Crystal record: CsRb2LuI6 (R3)

This crystal was modelled from CsRb2YI6 (R3) by replacing Y by Lu.

Method
Structure relaxed by r2SCAN in our DFT code. Also run on that structure: the hybrid HSE06 (VASP). Relaxed separately: PBEsol (our DFT code) and the machine-learned potential PET-MAD-S 1.6+D3(BJ).

Computing times, on virtual CPUs of a shared AMD EPYC server
Method | k-points | One run
r2SCAN (our DFT code) | 3×3×3 | 85 s on 1 CPU
PBEsol (our DFT code) | 3×3×3 | 49 s on 1 CPU
r2SCAN+D3(BJ) (our DFT code) | 3×3×3 | 70 s on 1 CPU
DD-RSH-CAM (VASP) | 2×2×2 | not given
HSE06 (VASP) | 2×2×2 | not given
PET-MAD-S 1.6+D3(BJ) | n/a | under 1 s on 1 CPU
One run is the wall time to compute the 10-atom cell from scratch, at fixed geometry with those k-points, plus any analysis of its bands, orbitals and charges, which differs between methods. One run of DD-RSH-CAM (VASP) leaves out the run for its permittivity. Semilocal runs correct the energies, forces and stresses of HSE06 (VASP) for a coarse k-mesh, and a single run's time leaves them out.

Spin-orbit coupling is left out of the properties listed below, though the crystal holds I. The formation energy's elemental references include the I2 molecule. The HSE06 k-mesh is coarse, which can put its gap about 0.05 eV off.

Properties
Property | r2SCAN | HSE06 | PBEsol | PET-MAD-S 1.6+D3(BJ)
Band gap (eV) | 4.35 | 4.94 | 3.86 | n/a
Formation energy (eV/atom) | −1.807 | n/a | −1.620 | −1.881
Volume per atom (Å³) | 53.42 | n/a | 51.10 | 50.61
Bulk modulus (GPa) | n/a | n/a | 10 | 10
Harmonic-mean electron mass (m_e) | n/a | 0.345 | n/a | n/a
Mean electronic permittivity | 2.85 | n/a | 3.12 | n/a

In r2SCAN the gap is nearly direct; the valence edge is mainly I p; the conduction edge is mainly Lu d. The hybrid DD-RSH-CAM in the program VASP disagrees on the band gap, giving 6.50 eV.

Stability
At 0 K, r2SCAN finds a vibration that is very soft or unstable.

Structure
Trigonal, R3 (No. 146, hexagonal axes), with a = 8.985 Å, c = 22.920 Å
Rb 3a (0, 0, 0.2029), 3a (0, 0, 0.7162)
Lu 3a (0, 0, 0.5099)
I 9b (0.0604, 0.6525, 0.2554), 9b (0.0760, 0.3735, 0.1039)
Cs 3a (0, 0, 0.0011)

Cs has 6 I at 3.72 to 3.87 Å; Rb has 6 I at 3.63 to 3.82 Å; Lu has 6 I at 3.00 Å.